Relaxed structures from a DFT study of In on As's site in As2Se3 (C2/m)

They can include metastable forms and reference structures, such as a clean host or a free molecule. Learned potentials proposed many of the starting structures, and made any amorphous part.

A periodic cell (As19InSe30, charge -2), relaxed in r2SCAN+rVV10:
50
Lattice="-0.8078 0 9.4708 6.8407 -9.333 0.0162 6.8407 9.333 0.0162" pbc="T T T"
Se 4.992 -1.831 0.3
Se 11.876 0.004 0.302
Se 4.991 1.839 0.302
Se 5.048 -5.521 0.362
Se 5.047 5.529 0.365
As 9.578 -3.66 1.307
As 9.592 0.004 1.318
As 9.579 3.669 1.308
As 2.637 -1.848 1.416
As 2.637 1.857 1.417
Se 7.046 -7.312 2.692
Se 7.058 -3.618 2.703
Se 7.089 0.003 2.689
Se 7.06 3.624 2.702
Se 7.048 7.318 2.691
Se 3.56 0.004 3.106
Se 10.337 -1.841 3.192
Se 10.335 1.845 3.195
Se 3.4 -3.743 3.27
Se 3.396 3.748 3.27
As 7.948 -5.533 4.048
As 7.952 5.539 4.048
As 8.081 -1.832 4.054
As 8.079 1.838 4.054
In 1.29 0.003 4.436
As 4.697 -1.861 5.347
As 12.472 0.002 5.319
As 4.698 1.869 5.347
As 4.802 -5.608 5.391
As 4.807 5.615 5.392
Se 9.424 -3.67 6.275
Se 2.461 -1.892 6.274
Se 2.462 1.899 6.276
Se 9.422 3.678 6.277
Se 9.438 0.002 6.412
Se 5.738 -3.701 6.701
Se 5.678 0.004 6.714
Se 5.74 3.708 6.701
Se 5.898 -7.426 6.815
Se 5.899 7.431 6.817
As 10.134 -1.724 8.008
As 10.135 1.729 8.008
As 3.265 0.002 8.19
As 3.344 -3.771 8.317
As 3.343 3.777 8.318
Se 7.858 -5.546 9.215
Se 7.872 -1.858 9.191
Se 7.872 1.864 9.193
Se 7.858 5.55 9.217
Se 0.951 0.001 9.257

A periodic cell (As19InSe30), relaxed in r2SCAN+rVV10:
50
Lattice="-0.8078 0 9.4708 6.8407 -9.333 0.0162 6.8407 9.333 0.0162" pbc="T T T"
Se 5.05 -5.546 0.29
Se 4.949 -1.883 0.28
Se 11.944 0.005 0.313
Se 4.948 1.89 0.281
Se 5.048 5.551 0.293
As 9.508 -3.74 1.314
As 9.505 3.741 1.313
As 2.68 -1.83 1.398
As 9.609 0.002 1.353
As 2.683 1.837 1.391
Se 7.106 -3.673 2.685
Se 7.194 0.001 2.697
Se 7.11 3.672 2.687
Se 7.015 -7.43 2.921
Se 7.02 7.432 2.913
Se 3.738 0.004 2.957
Se 3.42 -3.722 3.209
Se 10.361 -1.88 3.238
Se 10.361 1.878 3.241
Se 3.417 3.727 3.202
As 8.004 -5.537 4.101
As 8.119 -1.854 4.086
As 8.122 1.853 4.09
As 8.005 5.54 4.101
In 1.511 0.002 4.306
As 4.806 -5.592 5.395
As 4.787 -1.855 5.361
As 11.595 0.006 5.397
As 4.789 1.863 5.366
As 4.819 5.599 5.4
Se 2.475 -1.843 6.212
Se 2.48 1.853 6.215
Se 9.439 -3.69 6.288
Se 9.429 3.695 6.289
Se 9.404 0.001 6.356
Se 5.734 -3.654 6.749
Se 5.732 0.003 6.726
Se 5.795 7.476 6.747
Se 5.785 -7.465 6.75
Se 5.743 3.66 6.755
As 3.284 -3.789 8.236
As 10.215 -1.85 8.196
As 3.236 0 8.193
As 10.212 1.854 8.191
As 3.284 3.794 8.224
Se 7.822 -5.524 9.2
Se 7.887 -1.83 9.211
Se 0.969 -0.003 9.186
Se 7.882 1.836 9.216
Se 7.819 5.525 9.208

A periodic cell (As19InSe30, charge -1, atomic moments summing to 0.6 μB), relaxed in r2SCAN+rVV10:
50
Lattice="-0.8078 0 9.4708 6.8407 -9.333 0.0162 6.8407 9.333 0.0162" pbc="T T T"
Se 5.057 -5.52 0.304
Se 4.966 -1.847 0.336
Se 11.965 0.003 0.32
Se 4.963 1.854 0.335
Se 5.055 5.53 0.305
As 9.566 -3.712 1.295
As 9.641 0.004 1.321
As 9.568 3.718 1.296
As 2.647 -1.823 1.413
As 2.646 1.83 1.414
Se 6.976 -7.267 2.71
Se 7.079 -3.604 2.686
Se 7.165 0.003 2.687
Se 7.084 3.611 2.687
Se 6.979 7.273 2.711
Se 3.485 0.004 3.123
Se 3.4 -3.731 3.237
Se 10.361 -1.863 3.231
Se 10.361 1.868 3.233
Se 3.398 3.737 3.236
As 7.952 -5.509 4.04
As 7.954 5.517 4.044
As 8.108 -1.832 4.082
As 8.108 1.837 4.084
In 1.079 0.003 4.269
As 4.843 -5.55 5.41
As 4.724 -1.835 5.371
As 4.725 1.842 5.37
As 4.846 5.557 5.412
As 11.878 0.003 5.453
Se 9.465 -3.705 6.303
Se 2.48 -1.853 6.269
Se 2.482 1.86 6.271
Se 9.464 3.712 6.306
Se 9.543 0.003 6.351
Se 5.778 -3.652 6.719
Se 5.724 0.004 6.731
Se 5.782 3.658 6.718
Se 5.868 -7.41 6.795
Se 5.869 7.417 6.796
As 10.257 -1.848 8.149
As 3.301 -3.712 8.211
As 3.263 0.001 8.216
As 10.257 1.852 8.15
As 3.301 3.719 8.21
Se 7.85 -5.53 9.176
Se 7.93 -1.826 9.167
Se 0.952 0.001 9.223
Se 7.929 1.832 9.167
Se 7.849 5.534 9.18

A periodic cell (As19InSe30, charge -2), relaxed in r2SCAN+rVV10:
50
Lattice="-0.8078 0 9.4708 6.8407 -9.333 0.0162 6.8407 9.333 0.0162" pbc="T T T"
Se 4.934 -5.68 0.345
Se 5.095 -1.924 0.338
Se 5.089 1.927 0.343
Se 4.926 5.677 0.347
Se 11.69 -0.001 0.413
As 2.765 -1.818 1.292
As 9.37 0 1.293
As 2.76 1.811 1.297
As 9.447 3.789 1.346
As 9.435 -3.788 1.351
Se 6.99 -3.82 2.693
Se 6.998 3.817 2.692
Se 7.122 -7.488 2.767
Se 6.903 0.003 2.754
Se 7.123 7.479 2.763
Se 3.453 -3.802 3.15
Se 10.114 -1.857 3.144
Se 10.119 1.855 3.143
Se 3.447 3.801 3.149
Se 3.505 -0.003 3.189
As 7.887 -1.876 4.033
As 7.894 1.88 4.032
As 8.065 -5.601 4.068
As 1.282 -0.005 4.078
As 8.071 5.601 4.067
As 11.621 -0.004 5.414
As 4.921 -5.702 5.501
As 5.128 2.153 5.544
As 4.91 5.701 5.503
As 5.157 -2.141 5.568
Se 2.835 -1.958 6.204
Se 9.353 0 6.205
Se 2.814 1.959 6.205
Se 9.463 -3.701 6.303
Se 9.473 3.7 6.303
Se 5.867 0.02 6.611
Se 5.794 -7.608 6.784
Se 5.791 7.598 6.788
Se 5.897 -4.032 6.935
Se 5.89 4.017 6.927
In 3.501 0.001 8.029
As 3.368 -3.799 8.207
As 10.048 -1.85 8.203
As 10.05 1.844 8.198
As 3.356 3.794 8.215
Se 7.863 -5.679 9.143
Se 7.744 -1.893 9.107
Se 7.749 1.895 9.105
Se 7.871 5.673 9.138
Se 1.017 -0.004 9.246

A periodic cell (As19InSe30), relaxed in r2SCAN+rVV10:
50
Lattice="-0.8078 0 9.4708 6.8407 -9.333 0.0162 6.8407 9.333 0.0162" pbc="T T T"
Se 5.02 -5.636 0.318
Se 11.822 -0.001 0.339
Se 5.015 5.63 0.322
Se 5.073 -1.932 0.35
Se 5.065 1.931 0.356
As 9.51 -3.719 1.312
As 2.701 -1.867 1.331
As 9.511 -0.001 1.289
As 2.7 1.865 1.338
As 9.516 3.719 1.309
Se 7.05 -3.763 2.697
Se 7.018 0 2.706
Se 7.054 3.758 2.698
Se 7.105 -7.472 2.755
Se 7.117 7.465 2.753
Se 3.451 -3.773 3.235
Se 10.236 -1.864 3.187
Se 3.486 -0.003 3.23
Se 10.24 1.853 3.186
Se 3.446 3.769 3.232
As 7.998 -1.87 4.047
As 8.003 1.869 4.049
As 8.049 -5.593 4.106
As 1.254 -0.001 4.111
As 8.055 5.584 4.108
As 4.805 -1.912 5.317
As 4.806 1.91 5.319
As 4.831 -5.62 5.412
As 11.685 -0.004 5.431
As 4.837 5.613 5.419
Se 9.448 -3.72 6.312
Se 2.602 -1.893 6.268
Se 9.442 -0.006 6.286
Se 2.601 1.889 6.268
Se 9.447 3.716 6.313
Se 5.82 -3.734 6.73
Se 5.756 0.001 6.671
Se 5.823 3.727 6.736
Se 5.799 -7.487 6.792
Se 5.8 7.48 6.796
In 3.386 -0.001 8.145
As 3.399 -3.772 8.223
As 10.166 -1.87 8.166
As 10.168 1.862 8.16
As 3.391 3.771 8.223
Se 7.883 -5.635 9.182
Se 7.836 -1.881 9.15
Se 7.839 1.876 9.153
Se 7.887 5.625 9.181
Se 0.937 -0.006 9.311

A periodic cell (As19InSe30, charge -2), relaxed in r2SCAN+rVV10:
50
Lattice="-0.8078 0 9.4708 6.8407 -9.333 0.0162 6.8407 9.333 0.0162" pbc="T T T"
Se 4.976 -5.654 0.248
Se 5.059 1.866 0.24
Se 5.046 -1.977 0.275
Se 11.838 0.004 0.305
Se 5.04 5.592 0.275
As 2.693 1.854 1.227
As 9.421 3.665 1.277
As 9.622 -3.584 1.44
As 2.75 -1.872 1.366
As 9.574 -0.153 1.452
Se 6.962 -0.061 2.633
Se 7.009 -3.814 2.657
Se 7.101 3.678 2.732
Se 7.178 -7.469 2.814
Se 7.235 7.459 2.931
Se 10.36 -1.884 3.036
Se 3.625 -0.036 3.206
Se 10.247 1.774 3.244
Se 3.61 -3.764 3.273
Se 3.531 3.779 3.264
As 7.955 1.823 4.013
As 8.093 -5.597 4.108
As 7.329 -1.916 4.184
As 1.434 -0.038 4.229
As 8.327 5.719 4.372
As 4.937 -1.942 5.065
As 4.809 1.963 5.21
As 4.782 -5.654 5.349
As 11.538 -0.015 5.427
As 4.709 5.616 5.378
Se 2.599 1.887 6.167
Se 9.383 3.669 6.245
Se 9.313 -0.052 6.347
Se 9.343 -3.724 6.351
Se 2.185 -1.921 6.383
Se 5.758 -3.765 6.644
Se 5.748 -0.034 6.567
Se 5.814 3.777 6.622
Se 5.757 -7.533 6.727
Se 5.665 7.476 6.778
In 3.409 -0.075 7.984
As 3.281 -3.778 8.112
As 10.118 -1.856 8.122
As 10.127 1.829 8.232
As 3.358 3.771 8.216
Se 7.886 -5.754 9.109
Se 7.818 -1.907 9.219
Se 7.805 1.93 9.156
Se 0.998 -0.052 9.315
Se 7.835 5.581 9.254

A periodic cell (As39InSe60, charge -2), relaxed in r2SCAN+rVV10:
100
Lattice="-13.6814 0 -0.0324 -6.0329 9.333 -9.487 -6.0329 -9.333 -9.487" pbc="T T T"
Se -13.845 0.012 -18.717
As -16.116 -0.108 -17.516
Se -11.763 -1.855 -16.238
Se -18.68 0.013 -16.237
Se -11.843 1.869 -16.195
Se -15.276 -1.859 -15.958
Se -22.248 0.006 -15.862
Se -15.407 1.821 -15.709
As -10.79 0.017 -14.853
As -10.746 -3.731 -14.795
As -17.647 1.864 -14.83
As -10.858 3.756 -14.838
As -18.136 -1.856 -14.696
As -20.528 -1.851 -13.837
As -20.976 1.962 -13.785
As -14.119 -3.726 -13.575
As -14.123 0.015 -13.568
As -14.131 3.736 -13.628
Se -9.539 -5.572 -12.763
Se -9.489 1.878 -12.777
Se -9.539 5.621 -12.679
Se -16.348 -3.705 -12.632
Se -16.35 -0.007 -12.619
Se -16.349 3.714 -12.648
Se -9.69 -1.881 -12.547
Se -19.953 -3.712 -12.291
Se -19.926 0.052 -12.344
Se -19.952 3.76 -12.342
Se -13.116 5.596 -12.261
Se -13.088 -5.575 -12.245
Se -13.099 1.853 -12.236
Se -13.16 -1.856 -12.132
As -8.842 -3.58 -10.975
In -8.686 -0.013 -10.923
As -15.579 -5.568 -10.8
As -15.529 -1.846 -10.806
As -15.575 1.863 -10.795
As -15.53 5.609 -10.784
As -8.751 7.482 -10.821
As -8.707 -7.436 -10.701
As -8.735 3.764 -10.738
Se -17.902 -5.591 -9.855
Se -11.048 -7.378 -9.798
Se -17.944 -1.862 -9.806
Se -17.906 1.886 -9.837
Se -11.064 3.647 -9.831
Se -17.891 5.601 -9.824
Se -11.098 -3.719 -9.714
Se -11.035 7.479 -9.742
Se -11.141 0.002 -9.648
Se -14.689 -7.454 -9.159
Se -7.836 -5.66 -9.158
Se -7.855 -1.929 -9.197
Se -7.838 1.918 -9.203
Se -14.68 3.739 -9.157
Se -7.809 5.598 -9.232
Se -14.662 7.474 -9.2
Se -14.712 -3.721 -9.145
Se -14.71 0.002 -9.136
As -17.008 -7.472 -8.197
As -10.159 -5.606 -8.238
As -17.07 -3.683 -8.228
As -10.169 -1.849 -8.163
As -17.057 -0.001 -8.2
As -10.226 1.884 -8.229
As -17.017 3.755 -8.183
As -17.06 7.476 -8.187
As -10.075 5.739 -8.013
Se -12.621 -5.61 -6.706
Se -5.831 -3.729 -6.72
Se -12.616 -1.869 -6.684
Se -5.824 0.007 -6.706
Se -12.586 1.904 -6.704
Se -5.776 3.748 -6.698
Se -12.639 5.604 -6.732
Se -16.274 -1.858 -6.362
Se -16.201 5.621 -6.359
Se -16.253 -5.584 -6.298
Se -16.239 1.869 -6.326
Se -9.364 -3.743 -6.207
Se -9.358 0.01 -6.242
Se -9.347 3.796 -6.229
As -11.611 -3.744 -5.329
As -4.81 -1.851 -5.335
As -11.591 0.011 -5.331
As -4.79 1.882 -5.334
As -11.577 3.763 -5.316
As -14.949 -3.699 -4.162
As -8.118 -1.871 -4.17
As -14.944 0.027 -4.159
As -14.942 3.754 -4.201
As -8.071 1.877 -4.132
Se -10.321 -1.859 -3.15
Se -3.498 -0.001 -3.211
Se -10.304 1.891 -3.186
Se -13.926 -1.844 -2.796
Se -7.075 0.007 -2.769
Se -13.92 1.901 -2.822
As -9.494 -0.012 -1.315
Se -11.853 0.013 -0.345

A periodic cell (As39InSe60), relaxed in r2SCAN+rVV10:
100
Lattice="-13.6814 0 -0.0324 -6.0329 9.333 -9.487 -6.0329 -9.333 -9.487" pbc="T T T"
Se -13.891 0.002 -18.661
As -16.22 0.006 -17.688
Se -18.687 0.002 -16.252
Se -11.84 -1.863 -16.229
Se -11.841 1.867 -16.229
Se -15.431 -1.861 -15.824
Se -22.27 0.001 -15.846
Se -15.432 1.865 -15.824
As -10.845 -3.744 -14.873
As -17.666 -1.863 -14.897
As -10.817 0.003 -14.858
As -17.665 1.867 -14.896
As -10.848 3.747 -14.872
As -20.935 -1.907 -13.709
As -20.932 1.908 -13.711
As -14.093 -3.731 -13.597
As -14.075 -0.001 -13.578
As -14.089 3.73 -13.598
Se -9.497 -5.606 -12.668
Se -16.33 -3.721 -12.671
Se -9.46 -1.878 -12.713
Se -16.324 0.001 -12.681
Se -9.457 1.881 -12.713
Se -16.326 3.722 -12.672
Se -9.495 5.605 -12.667
Se -19.919 -3.738 -12.291
Se -19.952 0.002 -12.33
Se -19.919 3.738 -12.294
Se -13.09 -5.597 -12.233
Se -13.081 -1.864 -12.21
Se -13.08 1.863 -12.211
Se -13.087 5.596 -12.232
As -8.729 -7.466 -10.809
As -15.556 -5.597 -10.815
As -8.685 -3.755 -10.76
As -15.553 -1.864 -10.812
In -8.673 0.001 -10.831
As -15.549 1.863 -10.81
As -8.687 3.752 -10.757
As -15.553 5.591 -10.815
As -8.729 7.46 -10.809
Se -17.903 -1.865 -9.854
Se -17.901 1.866 -9.851
Se -11.062 -7.459 -9.821
Se -17.895 -5.595 -9.845
Se -11.042 -3.719 -9.818
Se -11.041 3.721 -9.819
Se -17.893 5.596 -9.845
Se -11.061 7.462 -9.821
Se -11.143 -0.001 -9.718
Se -14.694 -7.464 -9.185
Se -7.843 -5.607 -9.17
Se -14.696 -3.729 -9.178
Se -14.708 0.001 -9.159
Se -14.691 3.732 -9.176
Se -7.846 5.609 -9.168
Se -14.693 7.466 -9.183
Se -7.832 -1.93 -9.132
Se -7.828 1.932 -9.13
As -17.034 -7.46 -8.212
As -10.189 -5.593 -8.176
As -17.039 -3.712 -8.218
As -10.204 -1.853 -8.176
As -17.039 0.001 -8.208
As -10.203 1.858 -8.176
As -17.038 3.721 -8.219
As -10.191 5.605 -8.173
As -17.034 7.468 -8.211
Se -12.64 -5.6 -6.773
Se -5.817 -3.736 -6.753
Se -12.642 -1.871 -6.751
Se -12.64 1.875 -6.752
Se -5.815 3.737 -6.754
Se -12.642 5.602 -6.772
Se -5.832 0.004 -6.737
Se -16.258 -1.863 -6.352
Se -16.256 1.863 -6.351
Se -16.254 -5.587 -6.341
Se -9.398 -3.751 -6.294
Se -9.393 0.002 -6.308
Se -9.398 3.753 -6.294
Se -16.25 5.592 -6.338
As -11.634 -3.737 -5.384
As -4.811 -1.864 -5.383
As -11.632 0.003 -5.387
As -4.807 1.87 -5.378
As -11.632 3.742 -5.381
As -14.91 -3.722 -4.142
As -8.068 -1.871 -4.116
As -14.909 -0.003 -4.137
As -8.069 1.869 -4.118
As -14.912 3.723 -4.142
Se -10.304 -1.871 -3.189
Se -3.468 0 -3.182
Se -10.305 1.871 -3.19
Se -13.906 -1.862 -2.765
Se -13.91 1.859 -2.767
Se -7.064 0 -2.746
As -9.52 -0.004 -1.327
Se -11.862 0 -0.348

A periodic cell (As19InSe30), relaxed in HSE06:
50
Lattice="-0.8078 0 9.4708 6.8407 -9.333 0.0162 6.8407 9.333 0.0162" pbc="T T T"
Se 4.997 -5.629 0.297
Se 5.042 -1.939 0.333
Se 11.799 -0.001 0.331
Se 5.039 1.937 0.339
Se 4.992 5.626 0.301
As 9.533 -3.709 1.326
As 2.714 -1.87 1.341
As 9.527 0 1.296
As 2.714 1.87 1.345
As 9.538 3.709 1.323
Se 7.077 -3.746 2.708
Se 7.039 -0.001 2.728
Se 7.083 3.741 2.709
Se 7.13 -7.464 2.769
Se 7.136 7.457 2.767
Se 3.456 -3.791 3.244
Se 10.246 -1.854 3.185
Se 3.488 -0.002 3.226
Se 10.251 1.843 3.186
Se 3.45 3.784 3.238
As 8.02 -1.866 4.046
As 8.025 1.862 4.047
As 8.065 -5.582 4.104
As 1.266 -0.002 4.104
As 8.07 5.575 4.106
As 4.789 -1.921 5.302
As 4.791 1.917 5.305
As 4.81 -5.621 5.413
As 11.671 -0.003 5.447
As 4.815 5.615 5.419
Se 2.596 -1.893 6.245
Se 2.596 1.888 6.246
Se 9.439 -3.71 6.318
Se 9.44 -0.004 6.301
Se 9.437 3.703 6.317
Se 5.793 -3.737 6.705
Se 5.704 -0.001 6.653
Se 5.796 3.731 6.71
Se 5.784 -7.483 6.776
Se 5.785 7.476 6.778
In 3.358 0 8.121
As 3.38 -3.767 8.223
As 10.155 -1.866 8.162
As 10.157 1.859 8.158
As 3.375 3.764 8.225
Se 7.904 -5.629 9.208
Se 7.867 -1.884 9.172
Se 7.869 1.88 9.173
Se 7.906 5.62 9.209
Se 0.975 -0.006 9.345

A periodic cell (As19InSe30, charge -2), relaxed in HSE06:
50
Lattice="-0.8078 0 9.4708 6.8407 -9.333 0.0162 6.8407 9.333 0.0162" pbc="T T T"
Se 4.991 -5.647 0.236
Se 5.031 -1.961 0.217
Se 5.043 1.844 0.214
Se 11.804 0.008 0.315
Se 4.993 5.558 0.281
As 2.726 1.844 1.191
As 2.804 -1.853 1.349
As 9.441 3.675 1.292
As 9.626 -3.571 1.42
As 9.609 -0.154 1.469
Se 7 -3.829 2.696
Se 6.963 -0.064 2.68
Se 7.143 3.644 2.721
Se 7.199 -7.474 2.828
Se 7.271 7.468 2.945
Se 10.375 -1.9 3.008
Se 3.65 -0.023 3.186
Se 3.64 -3.747 3.316
Se 10.246 1.732 3.285
Se 3.513 3.796 3.292
As 7.96 1.809 4.016
As 8.101 -5.584 4.12
As 7.271 -1.931 4.207
As 1.447 0.016 4.154
As 8.361 5.758 4.383
As 4.896 -1.95 5.065
As 4.82 1.981 5.186
As 4.759 -5.669 5.336
As 4.678 5.621 5.404
As 11.505 -0.027 5.459
Se 2.626 1.885 6.135
Se 9.389 3.662 6.247
Se 9.325 -3.726 6.379
Se 2.145 -1.963 6.423
Se 9.296 -0.065 6.38
Se 5.734 -0.01 6.531
Se 5.721 -3.769 6.603
Se 5.808 3.794 6.587
Se 5.74 -7.549 6.703
Se 5.626 7.468 6.805
In 3.405 -0.063 7.921
As 3.246 -3.764 8.068
As 10.07 -1.845 8.085
As 3.362 3.759 8.232
As 10.15 1.868 8.285
Se 7.913 -5.803 9.082
Se 7.826 -1.904 9.242
Se 7.843 1.973 9.188
Se 1.033 -0.063 9.33
Se 7.87 5.572 9.288

A periodic cell (As19InSe30), relaxed in DD-RSH-CAM:
50
Lattice="-0.8078 0 9.4708 6.8407 -9.333 0.0162 6.8407 9.333 0.0162" pbc="T T T"
Se 5.004 -5.633 0.292
Se 5.052 -1.946 0.338
Se 11.804 -0.001 0.328
Se 5.049 1.945 0.344
Se 4.999 5.629 0.297
As 9.529 -3.708 1.325
As 2.711 -1.874 1.346
As 9.521 0 1.299
As 2.711 1.873 1.35
As 9.535 3.708 1.323
Se 7.082 -3.746 2.706
Se 7.045 -0.001 2.727
Se 7.088 3.741 2.706
Se 7.135 -7.464 2.772
Se 7.142 7.456 2.77
Se 3.463 -3.791 3.247
Se 10.254 -1.854 3.192
Se 3.497 -0.002 3.232
Se 10.259 1.844 3.192
Se 3.457 3.785 3.241
As 8.067 -5.581 4.117
As 8.022 -1.867 4.057
As 1.27 -0.002 4.119
As 8.027 1.863 4.058
As 8.072 5.573 4.119
As 4.783 -1.921 5.286
As 4.785 1.918 5.289
As 4.806 -5.62 5.402
As 11.669 -0.003 5.435
As 4.811 5.613 5.408
Se 2.585 -1.896 6.238
Se 2.585 1.891 6.239
Se 9.431 -3.711 6.314
Se 9.434 -0.005 6.294
Se 9.429 3.704 6.313
Se 5.706 -0.001 6.641
Se 5.787 -3.736 6.705
Se 5.789 3.729 6.71
Se 5.779 -7.482 6.775
Se 5.78 7.476 6.778
In 3.363 -0.001 8.126
As 3.385 -3.768 8.22
As 10.159 -1.864 8.16
As 10.161 1.857 8.156
As 3.38 3.765 8.221
Se 7.898 -5.628 9.21
Se 7.859 -1.882 9.174
Se 7.862 1.878 9.176
Se 7.9 5.619 9.21
Se 0.967 -0.006 9.351

A periodic cell (As19InSe30, charge -2), relaxed in DD-RSH-CAM:
50
Lattice="-0.8078 0 9.4708 6.8407 -9.333 0.0162 6.8407 9.333 0.0162" pbc="T T T"
Se 4.975 -5.651 0.229
Se 5.055 1.867 0.225
Se 5.039 -1.984 0.253
Se 11.814 0.007 0.292
Se 5.013 5.582 0.262
As 2.717 1.851 1.228
As 9.44 3.663 1.287
As 9.624 -3.575 1.435
As 2.768 -1.873 1.368
As 9.585 -0.154 1.453
Se 7.032 -3.814 2.687
Se 6.988 -0.056 2.664
Se 7.142 3.674 2.74
Se 7.217 -7.475 2.825
Se 7.266 7.464 2.945
Se 10.372 -1.885 3.021
Se 3.647 -0.038 3.204
Se 3.627 -3.76 3.281
Se 10.254 1.752 3.261
Se 3.521 3.792 3.276
As 7.977 1.823 4.025
As 8.105 -5.596 4.12
As 7.31 -1.918 4.209
As 1.464 -0.03 4.217
As 8.349 5.726 4.37
As 4.913 -1.938 5.055
As 4.801 1.968 5.188
As 4.754 -5.655 5.33
As 11.508 -0.014 5.438
As 4.676 5.613 5.383
Se 2.607 1.895 6.144
Se 9.376 3.668 6.242
Se 9.321 -3.728 6.365
Se 2.159 -1.944 6.382
Se 9.294 -0.052 6.365
Se 5.723 -0.02 6.532
Se 5.725 -3.766 6.612
Se 5.79 3.777 6.603
Se 5.723 -7.524 6.716
Se 5.636 7.472 6.774
In 3.406 -0.07 7.959
As 3.27 -3.778 8.098
As 10.107 -1.856 8.109
As 10.125 1.839 8.239
As 3.352 3.764 8.219
Se 7.898 -5.779 9.115
Se 7.833 -1.905 9.241
Se 7.818 1.948 9.175
Se 1.017 -0.054 9.342
Se 7.86 5.574 9.277
